Relaxed structures: V2MoRu

In V2MoRu, every Ru atom was replaced by Cu, Rh or Ir. Each began in the structure of V2MoRu, and the atoms and the lattice relaxed within its symmetry.

V2MoRu (Fm-3m), relaxed in SG4 (VASP):
{"group": "Fm-3m", "cell": {"a": 6.007}, "sites": [["Mo", "4a", 0, 0, 0], ["Ru", "4b", 0, 0, 0.5], ["V", "8c", 0.25, 0.25, 0.25]]}

V2MoRu (Fm-3m), relaxed in optB86b-vdW (VASP):
{"group": "Fm-3m", "cell": {"a": 6.031}, "sites": [["Mo", "4a", 0, 0, 0], ["Ru", "4b", 0, 0, 0.5], ["V", "8c", 0.25, 0.25, 0.25]]}

V2MoRu (Fm-3m), relaxed in r2SCAN+SOC (our DFT code):
{"group": "Fm-3m", "cell": {"a": 6.038}, "sites": [["Mo", "4a", 0, 0, 0], ["Ru", "4b", 0, 0, 0.5], ["V", "8c", 0.25, 0.25, 0.25]]}

V2MoRu (Fm-3m), relaxed in HSE06 (our DFT code):
{"group": "Fm-3m", "cell": {"a": 6.007}, "sites": [["Mo", "4a", 0, 0, 0], ["Ru", "4b", 0, 0, 0.5], ["V", "8c", 0.25, 0.25, 0.25]]}

V2MoRu (Fm-3m), relaxed in vdW-DF2 (SIESTA):
{"group": "Fm-3m", "cell": {"a": 6.198}, "sites": [["Mo", "4a", 0, 0, 0], ["Ru", "4b", 0, 0, 0.5], ["V", "8c", 0.25, 0.25, 0.25]]}

V2MoCu (Fm-3m), relaxed in PBEsol (our DFT code):
{"group": "Fm-3m", "cell": {"a": 5.959}, "sites": [["Cu", "4b", 0, 0, 0.5], ["Mo", "4a", 0, 0, 0], ["V", "8c", 0.25, 0.25, 0.25]]}

V2MoCu (Fm-3m), relaxed in SG4 (VASP):
{"group": "Fm-3m", "cell": {"a": 5.971}, "sites": [["Cu", "4b", 0, 0, 0.5], ["Mo", "4a", 0, 0, 0], ["V", "8c", 0.25, 0.25, 0.25]]}

V2MoCu (Fm-3m), relaxed in r2SCAN+SOC (our DFT code):
{"group": "Fm-3m", "cell": {"a": 5.996}, "sites": [["Cu", "4b", 0, 0, 0.5], ["Mo", "4a", 0, 0, 0], ["V", "8c", 0.25, 0.25, 0.25]]}

V2MoCu (Fm-3m), relaxed in HSE06 (our DFT code):
{"group": "Fm-3m", "cell": {"a": 5.987}, "sites": [["Cu", "4b", 0, 0, 0.5], ["Mo", "4a", 0, 0, 0], ["V", "8c", 0.25, 0.25, 0.25]]}

V2MoCu (Fm-3m), relaxed in vdW-DF2 (SIESTA):
{"group": "Fm-3m", "cell": {"a": 6.169}, "sites": [["Cu", "4b", 0, 0, 0.5], ["Mo", "4a", 0, 0, 0], ["V", "8c", 0.25, 0.25, 0.25]]}

V2MoRh (Fm-3m), relaxed in PBEsol (our DFT code):
{"group": "Fm-3m", "cell": {"a": 6.012}, "sites": [["Mo", "4a", 0, 0, 0], ["Rh", "4b", 0, 0, 0.5], ["V", "8c", 0.25, 0.25, 0.25]]}

V2MoRh (Fm-3m), relaxed in SG4 (VASP):
{"group": "Fm-3m", "cell": {"a": 6.019}, "sites": [["Mo", "4a", 0, 0, 0], ["Rh", "4b", 0, 0, 0.5], ["V", "8c", 0.25, 0.25, 0.25]]}

V2MoRh (Fm-3m), relaxed in r2SCAN+SOC (our DFT code):
{"group": "Fm-3m", "cell": {"a": 6.049}, "sites": [["Mo", "4a", 0, 0, 0], ["Rh", "4b", 0, 0, 0.5], ["V", "8c", 0.25, 0.25, 0.25]]}

V2MoRh (Fm-3m), relaxed in HSE06 (our DFT code):
{"group": "Fm-3m", "cell": {"a": 6.018}, "sites": [["Mo", "4a", 0, 0, 0], ["Rh", "4b", 0, 0, 0.5], ["V", "8c", 0.25, 0.25, 0.25]]}

V2MoRh (Fm-3m), relaxed in vdW-DF2 (SIESTA):
{"group": "Fm-3m", "cell": {"a": 6.222}, "sites": [["Mo", "4a", 0, 0, 0], ["Rh", "4b", 0, 0, 0.5], ["V", "8c", 0.25, 0.25, 0.25]]}

V2MoIr (Fm-3m), relaxed in SG4 (VASP):
{"group": "Fm-3m", "cell": {"a": 6.027}, "sites": [["Ir", "4b", 0, 0, 0.5], ["Mo", "4a", 0, 0, 0], ["V", "8c", 0.25, 0.25, 0.25]]}

V2MoIr (Fm-3m), relaxed in optB86b-vdW (VASP):
{"group": "Fm-3m", "cell": {"a": 6.055}, "sites": [["Ir", "4b", 0, 0, 0.5], ["Mo", "4a", 0, 0, 0], ["V", "8c", 0.25, 0.25, 0.25]]}

V2MoIr (Fm-3m), relaxed in vdW-DF2 (SIESTA):
{"group": "Fm-3m", "cell": {"a": 6.219}, "sites": [["Ir", "4b", 0, 0, 0.5], ["Mo", "4a", 0, 0, 0], ["V", "8c", 0.25, 0.25, 0.25]]}
